Relaxed structures: PtZr2S3Se3

In PtZr2S3Se3, every Zr atom was replaced by Ti, Mo, Sn or Ta. Each began in the structure of PtZr2S3Se3, and the atoms and the lattice relaxed within its symmetry.

PtZr2S3Se3 (P3m1), relaxed in r2SCAN+rVV10 (our DFT code):
{"group": "P3m1", "cell": {"a": 3.69, "c": 17.403}, "sites": [["Pt", "1a", 0, 0, 0.6614], ["S", "1b", "1/3", "2/3", 0.4306], ["S", "1c", "2/3", "1/3", 0.5937], ["S", "1c", "2/3", "1/3", 0.9054], ["Se", "1b", "1/3", "2/3", 0.0806], ["Se", "1b", "1/3", "2/3", 0.7359], ["Se", "1c", "2/3", "1/3", 0.2556], ["Zr", "1a", 0, 0, 0.3498], ["Zr", "1a", 0, 0, 0.9869]]}

PtZr2S3Se3 (P3m1), relaxed in SCAN+rVV10 (VASP):
{"group": "P3m1", "cell": {"a": 3.683, "c": 17.47}, "sites": [["Pt", "1a", 0, 0, 0.6623], ["S", "1b", "1/3", "2/3", 0.43], ["S", "1c", "2/3", "1/3", 0.5958], ["S", "1c", "2/3", "1/3", 0.9051], ["Se", "1b", "1/3", "2/3", 0.0799], ["Se", "1b", "1/3", "2/3", 0.7352], ["Se", "1c", "2/3", "1/3", 0.2555], ["Zr", "1a", 0, 0, 0.3496], ["Zr", "1a", 0, 0, 0.9864]]}

PtZr2S3Se3 (P3m1), relaxed in LDA (SIESTA):
{"group": "P3m1", "cell": {"a": 3.636, "c": 16.591}, "sites": [["Pt", "1a", 0, 0, 0.6585], ["S", "1b", "1/3", "2/3", 0.4366], ["S", "1c", "2/3", "1/3", 0.5878], ["S", "1c", "2/3", "1/3", 0.9009], ["Se", "1b", "1/3", "2/3", 0.0858], ["Se", "1b", "1/3", "2/3", 0.7402], ["Se", "1c", "2/3", "1/3", 0.2521], ["Zr", "1a", 0, 0, 0.3514], ["Zr", "1a", 0, 0, 0.9867]]}

PtTi2S3Se3 (P3m1), relaxed in rVV10 (our DFT code):
{"group": "P3m1", "cell": {"a": 3.582, "c": 17.174}, "sites": [["Pt", "1a", 0, 0, 0.6605], ["S", "1b", "1/3", "2/3", 0.4246], ["S", "1c", "2/3", "1/3", 0.5857], ["S", "1c", "2/3", "1/3", 0.9116], ["Se", "1b", "1/3", "2/3", 0.0814], ["Se", "1b", "1/3", "2/3", 0.7438], ["Se", "1c", "2/3", "1/3", 0.2552], ["Ti", "1a", 0, 0, 0.3486], ["Ti", "1a", 0, 0, 0.9886]]}

PtTi2S3Se3 (P3m1), relaxed in SCAN+rVV10 (VASP):
{"group": "P3m1", "cell": {"a": 3.528, "c": 17.311}, "sites": [["Pt", "1a", 0, 0, 0.6618], ["S", "1b", "1/3", "2/3", 0.4228], ["S", "1c", "2/3", "1/3", 0.5902], ["S", "1c", "2/3", "1/3", 0.9127], ["Se", "1b", "1/3", "2/3", 0.0792], ["Se", "1b", "1/3", "2/3", 0.7407], ["Se", "1c", "2/3", "1/3", 0.2566], ["Ti", "1a", 0, 0, 0.3472], ["Ti", "1a", 0, 0, 0.9888]]}

PtTi2S3Se3 (P3m1), relaxed in LDA (SIESTA):
{"group": "P3m1", "cell": {"a": 3.481, "c": 16.357}, "sites": [["Pt", "1a", 0, 0, 0.6559], ["S", "1b", "1/3", "2/3", 0.4304], ["S", "1c", "2/3", "1/3", 0.5796], ["S", "1c", "2/3", "1/3", 0.9093], ["Se", "1b", "1/3", "2/3", 0.0871], ["Se", "1b", "1/3", "2/3", 0.7454], ["Se", "1c", "2/3", "1/3", 0.2528], ["Ti", "1a", 0, 0, 0.3493], ["Ti", "1a", 0, 0, 0.9902]]}

PtMo2S3Se3 (P3m1), unstable to distortion according to a learned potential, relaxed in rVV10 (our DFT code):
{"group": "P3m1", "cell": {"a": 3.478, "c": 17.532}, "sites": [["Mo", "1a", 0, 0, 0.349], ["Mo", "1a", 0, 0, 0.9887], ["Pt", "1a", 0, 0, 0.6591], ["S", "1b", "1/3", "2/3", 0.4305], ["S", "1c", "2/3", "1/3", 0.5829], ["S", "1c", "2/3", "1/3", 0.9072], ["Se", "1b", "1/3", "2/3", 0.0843], ["Se", "1b", "1/3", "2/3", 0.7449], ["Se", "1c", "2/3", "1/3", 0.2533]]}

PtMo2S3Se3 (P3m1), unstable to distortion according to a learned potential, relaxed in SCAN+rVV10 (VASP):
{"group": "P3m1", "cell": {"a": 3.409, "c": 17.687}, "sites": [["Mo", "1a", 0, 0, 0.349], ["Mo", "1a", 0, 0, 0.9896], ["Pt", "1a", 0, 0, 0.6587], ["S", "1b", "1/3", "2/3", 0.4294], ["S", "1c", "2/3", "1/3", 0.5853], ["S", "1c", "2/3", "1/3", 0.909], ["Se", "1b", "1/3", "2/3", 0.0828], ["Se", "1b", "1/3", "2/3", 0.7405], ["Se", "1c", "2/3", "1/3", 0.2558]]}

PtMo2S3Se3 (P3m1), unstable to distortion according to a learned potential, relaxed in LDA (SIESTA):
{"group": "P3m1", "cell": {"a": 3.375, "c": 16.797}, "sites": [["Mo", "1a", 0, 0, 0.3531], ["Mo", "1a", 0, 0, 0.9883], ["Pt", "1a", 0, 0, 0.6536], ["S", "1b", "1/3", "2/3", 0.4379], ["S", "1c", "2/3", "1/3", 0.5757], ["S", "1c", "2/3", "1/3", 0.904], ["Se", "1b", "1/3", "2/3", 0.0884], ["Se", "1b", "1/3", "2/3", 0.7457], ["Se", "1c", "2/3", "1/3", 0.2533]]}

PtSn2S3Se3 (P3m1), relaxed in rVV10 (our DFT code):
{"group": "P3m1", "cell": {"a": 3.799, "c": 16.9}, "sites": [["Pt", "1a", 0, 0, 0.6609], ["S", "1b", "1/3", "2/3", 0.4417], ["S", "1c", "2/3", "1/3", 0.5912], ["S", "1c", "2/3", "1/3", 0.8945], ["Se", "1b", "1/3", "2/3", 0.0801], ["Se", "1b", "1/3", "2/3", 0.7379], ["Se", "1c", "2/3", "1/3", 0.2566], ["Sn", "1a", 0, 0, 0.3543], ["Sn", "1a", 0, 0, 0.983]]}

PtSn2S3Se3 (P3m1), relaxed in SCAN+rVV10 (VASP):
{"group": "P3m1", "cell": {"a": 3.696, "c": 17.544}, "sites": [["Pt", "1a", 0, 0, 0.6611], ["S", "1b", "1/3", "2/3", 0.4342], ["S", "1c", "2/3", "1/3", 0.5953], ["S", "1c", "2/3", "1/3", 0.9025], ["Se", "1b", "1/3", "2/3", 0.0778], ["Se", "1b", "1/3", "2/3", 0.7332], ["Se", "1c", "2/3", "1/3", 0.2588], ["Sn", "1a", 0, 0, 0.3512], ["Sn", "1a", 0, 0, 0.986]]}

PtSn2S3Se3 (P3m1), relaxed in LDA (SIESTA) (doubtful: it relaxed to a cell whose proportions differ from the given one's by over 8%):
{"group": "P3m1", "cell": {"a": 3.728, "c": 15.918}, "sites": [["Pt", "1a", 0, 0, 0.6559], ["S", "1b", "1/3", "2/3", 0.4526], ["S", "1c", "2/3", "1/3", 0.5853], ["S", "1c", "2/3", "1/3", 0.887], ["Se", "1b", "1/3", "2/3", 0.0821], ["Se", "1b", "1/3", "2/3", 0.7378], ["Se", "1c", "2/3", "1/3", 0.2584], ["Sn", "1a", 0, 0, 0.3607], ["Sn", "1a", 0, 0, 0.9802]]}

PtTa2S3Se3 (P3m1), relaxed in rVV10 (our DFT code):
{"group": "P3m1", "cell": {"a": 3.547, "c": 17.776}, "sites": [["Pt", "1a", 0, 0, 0.6599], ["S", "1b", "1/3", "2/3", 0.4307], ["S", "1c", "2/3", "1/3", 0.5868], ["S", "1c", "2/3", "1/3", 0.9064], ["Se", "1b", "1/3", "2/3", 0.0829], ["Se", "1b", "1/3", "2/3", 0.7417], ["Se", "1c", "2/3", "1/3", 0.2543], ["Ta", "1a", 0, 0, 0.3488], ["Ta", "1a", 0, 0, 0.9886]]}

PtTa2S3Se3 (P3m1), relaxed in SCAN+rVV10 (VASP):
{"group": "P3m1", "cell": {"a": 3.48, "c": 17.877}, "sites": [["Pt", "1a", 0, 0, 0.6605], ["S", "1b", "1/3", "2/3", 0.4294], ["S", "1c", "2/3", "1/3", 0.5899], ["S", "1c", "2/3", "1/3", 0.9075], ["Se", "1b", "1/3", "2/3", 0.0804], ["Se", "1b", "1/3", "2/3", 0.7387], ["Se", "1c", "2/3", "1/3", 0.2565], ["Ta", "1a", 0, 0, 0.3488], ["Ta", "1a", 0, 0, 0.9883]]}

PtTa2S3Se3 (P3m1), relaxed in LDA (SIESTA):
{"group": "P3m1", "cell": {"a": 3.446, "c": 16.973}, "sites": [["Pt", "1a", 0, 0, 0.6559], ["S", "1b", "1/3", "2/3", 0.4359], ["S", "1c", "2/3", "1/3", 0.5811], ["S", "1c", "2/3", "1/3", 0.9039], ["Se", "1b", "1/3", "2/3", 0.0874], ["Se", "1b", "1/3", "2/3", 0.7436], ["Se", "1c", "2/3", "1/3", 0.2523], ["Ta", "1a", 0, 0, 0.3508], ["Ta", "1a", 0, 0, 0.989]]}

PtTi2S3Se3 (P3m1), held on the lattice of PtZr2S3Se3, relaxed in r2SCAN+rVV10 (our DFT code):
{"group": "P3m1", "cell": {"a": 3.69, "c": 17.401}, "sites": [["Pt", "1a", 0, 0, 0.6612], ["S", "1b", "1/3", "2/3", 0.42], ["S", "1c", "2/3", "1/3", 0.5931], ["S", "1c", "2/3", "1/3", 0.9162], ["Se", "1b", "1/3", "2/3", 0.0748], ["Se", "1b", "1/3", "2/3", 0.736], ["Se", "1c", "2/3", "1/3", 0.2617], ["Ti", "1a", 0, 0, 0.3491], ["Ti", "1a", 0, 0, 0.9878]]}

PtTi2S3Se3 (P3m1), held on the lattice of PtZr2S3Se3, relaxed in rVV10 (our DFT code):
{"group": "P3m1", "cell": {"a": 3.738, "c": 17.328}, "sites": [["Pt", "1a", 0, 0, 0.6612], ["S", "1b", "1/3", "2/3", 0.4206], ["S", "1c", "2/3", "1/3", 0.591], ["S", "1c", "2/3", "1/3", 0.9152], ["Se", "1b", "1/3", "2/3", 0.0767], ["Se", "1b", "1/3", "2/3", 0.7389], ["Se", "1c", "2/3", "1/3", 0.2595], ["Ti", "1a", 0, 0, 0.3495], ["Ti", "1a", 0, 0, 0.9873]]}

PtTi2S3Se3 (P3m1), held on the lattice of PtZr2S3Se3, relaxed in SCAN+rVV10 (VASP):
{"group": "P3m1", "cell": {"a": 3.683, "c": 17.424}, "sites": [["Pt", "1a", 0, 0, 0.6608], ["S", "1b", "1/3", "2/3", 0.4199], ["S", "1c", "2/3", "1/3", 0.5938], ["S", "1c", "2/3", "1/3", 0.917], ["Se", "1b", "1/3", "2/3", 0.0753], ["Se", "1b", "1/3", "2/3", 0.7342], ["Se", "1c", "2/3", "1/3", 0.2616], ["Ti", "1a", 0, 0, 0.349], ["Ti", "1a", 0, 0, 0.9884]]}

PtTi2S3Se3 (P3m1), held on the lattice of PtZr2S3Se3, relaxed in LDA (SIESTA):
{"group": "P3m1", "cell": {"a": 3.637, "c": 16.589}, "sites": [["Pt", "1a", 0, 0, 0.6579], ["S", "1b", "1/3", "2/3", 0.4243], ["S", "1c", "2/3", "1/3", 0.5866], ["S", "1c", "2/3", "1/3", 0.9138], ["Se", "1b", "1/3", "2/3", 0.0818], ["Se", "1b", "1/3", "2/3", 0.7402], ["Se", "1c", "2/3", "1/3", 0.2566], ["Ti", "1a", 0, 0, 0.3495], ["Ti", "1a", 0, 0, 0.9893]]}
